Relaxed structures: HfZrS2Se2

Biaxial strain was applied to a sheet of HfZrS2Se2 in its plane. Positive strain is tensile. Only the atoms relaxed in the strained cells.

A sheet of HfZrS2Se2, relaxed in PBEsol (GPAW):
6
Lattice="6.343 0 0 0 3.6723 0 0 0 16.2699" pbc="T T F"
Se 2.116 0 6.551
S 5.285 1.836 6.736
Zr 6.32 0 8.144
Hf 3.201 1.836 8.167
S 4.201 0 9.573
Se 1.078 1.836 9.764

A sheet of HfZrS2Se2, -2% biaxial strain in its plane, relaxed in PBEsol (GPAW):
6
Lattice="6.216 0 0 0 3.599 0 0 0 16.2699" pbc="T T F"
Se 2.073 0 6.517
S 5.179 1.799 6.703
Zr 6.197 0 8.145
Hf 3.135 1.799 8.166
S 4.117 0 9.606
Se 1.054 1.799 9.799

A sheet of HfZrS2Se2, -1% biaxial strain in its plane, relaxed in PBEsol (GPAW):
6
Lattice="6.2794 0 0 0 3.6357 0 0 0 16.2699" pbc="T T F"
Se 2.095 0 6.534
S 5.232 1.818 6.719
Zr 6.259 0 8.144
Hf 3.169 1.818 8.166
S 4.159 0 9.59
Se 1.065 1.818 9.781

A sheet of HfZrS2Se2, +1% biaxial strain in its plane, relaxed in PBEsol (GPAW):
6
Lattice="6.4063 0 0 0 3.7091 0 0 0 16.2699" pbc="T T F"
Se 2.137 0 6.568
S 5.338 1.855 6.753
Zr 6.381 0 8.144
Hf 3.234 1.855 8.167
S 4.242 0 9.557
Se 1.089 1.855 9.747

A sheet of HfZrS2Se2, +2% biaxial strain in its plane, relaxed in PBEsol (GPAW):
6
Lattice="6.4697 0 0 0 3.7459 0 0 0 16.2699" pbc="T T F"
Se 2.157 0 6.585
S 5.392 1.873 6.771
Zr 6.443 0 8.145
Hf 3.268 1.873 8.166
S 4.282 0 9.539
Se 1.102 1.873 9.729
